Relaxed structures: MoTe2

Biaxial strain was applied to a sheet of MoTe2 in its plane. Positive strain is tensile. Only the atoms relaxed in the strained cells.

A sheet of MoTe2, +1% biaxial strain in its plane, relaxed in LDA (GPAW):
3
Lattice="3.489 0 0 -1.7445 3.0216 0 0 0 16.6246" pbc="T T F"
Te 0 2.014 6.533
Mo 0 0 8.312
Te 0 2.014 10.09

A sheet of MoTe2, +2% biaxial strain in its plane, relaxed in LDA (GPAW):
3
Lattice="3.5236 0 0 -1.7618 3.0515 0 0 0 16.6246" pbc="T T F"
Te 0 2.034 6.546
Mo 0 0 8.312
Te 0 2.034 10.077

A sheet of MoTe2, +4% biaxial strain in its plane, relaxed in LDA (GPAW):
3
Lattice="3.5927 0 0 -1.7963 3.1113 0 0 0 16.6246" pbc="T T F"
Te 0 2.074 6.571
Mo 0 0 8.312
Te 0 2.074 10.053
